Relaxed structures: GaAl5As2P4

In GaAl5As2P4, one P atom in 12 (site 2 of 4) was replaced by Se or Te. All runs used one cell of 36 atoms, in which the atoms and the lattice relaxed.

Se substituting for P (site 2 of 4) in GaAl5As2P4 (Cm), 1 in 12, relaxed in PBE:
36
Lattice="-6.7257 -5.4897 0.0443 6.7257 -5.4897 -0.0443 -2.1387 0 8.4841" pbc="T T T"
Ga 0.007 -7.438 0.046
Ga 0.007 -3.541 0.046
Ga -6.581 -5.49 0.062
P 1.891 -9.15 0.195
Se 1.891 -5.49 0.231
P 1.891 -1.83 0.195
Al -2.603 -7.314 1.475
Al 4.247 -5.49 1.476
Al -2.603 -3.665 1.475
P -0.332 -7.325 2.617
P -0.332 -3.655 2.617
P -7.004 -5.49 2.662
Al 1.431 -9.136 2.764
Al 1.431 -1.843 2.764
Al 1.39 -5.49 2.923
As 3.289 -7.298 3.056
As -3.432 -5.49 3.103
As 3.289 -3.682 3.056
Al -1.015 -9.147 4.296
Al -1.071 -5.49 4.32
Al -1.015 -1.833 4.296
P -5.439 -7.31 5.403
P 1.226 -5.49 5.441
P -5.439 -3.669 5.403
Al -3.643 -9.163 5.667
Al -3.663 -5.49 5.681
Al -3.643 -1.817 5.667
P 4.901 -5.49 5.805
P -1.844 -7.331 5.867
P -1.844 -3.649 5.867
Al 0.409 -7.416 6.9
Al 0.409 -3.563 6.9
Al -6.298 -5.49 6.992
As -4.003 -9.182 8.253
As -3.919 -5.49 8.259
As -4.003 -1.797 8.253

Te substituting for P (site 2 of 4) in GaAl5As2P4 (Cm), 1 in 12, relaxed in PBE:
36
Lattice="-6.7451 -5.5071 0.0528 6.7451 -5.5071 -0.0528 -2.1544 0 8.5615" pbc="T T T"
Ga -6.573 -5.507 0.089
P 1.896 -9.169 0.18
P 1.896 -1.845 0.18
Te 1.836 -5.507 0.258
Al -2.604 -7.339 1.499
Al -2.604 -3.676 1.499
Al 4.348 -5.507 1.58
P -0.357 -7.365 2.676
P -6.953 -5.507 2.692
P -0.357 -3.649 2.676
Al 1.445 -9.133 2.773
Al 1.445 -1.881 2.773
As 3.306 -7.304 3.091
As -3.442 -5.507 3.135
Al 1.378 -5.507 3.052
As 3.306 -3.71 3.091
Al -1.02 -9.16 4.329
Al -1.02 -1.854 4.329
Al -1.102 -5.507 4.369
P -5.431 -7.324 5.425
P -5.431 -3.691 5.425
P 1.208 -5.507 5.513
Al -3.642 -9.203 5.714
Al -3.674 -5.507 5.745
Al -3.642 -1.811 5.714
P 4.937 -5.507 5.826
P -1.87 -7.371 5.931
P -1.87 -3.644 5.931
Al 0.406 -7.52 6.897
Al 0.406 -3.495 6.897
Al -6.321 -5.507 7.067
As -4.049 -9.246 8.333
As -4.017 -5.507 8.337
As -4.049 -1.769 8.333
Ga -2.193 -7.538 8.541
Ga -2.193 -3.476 8.541
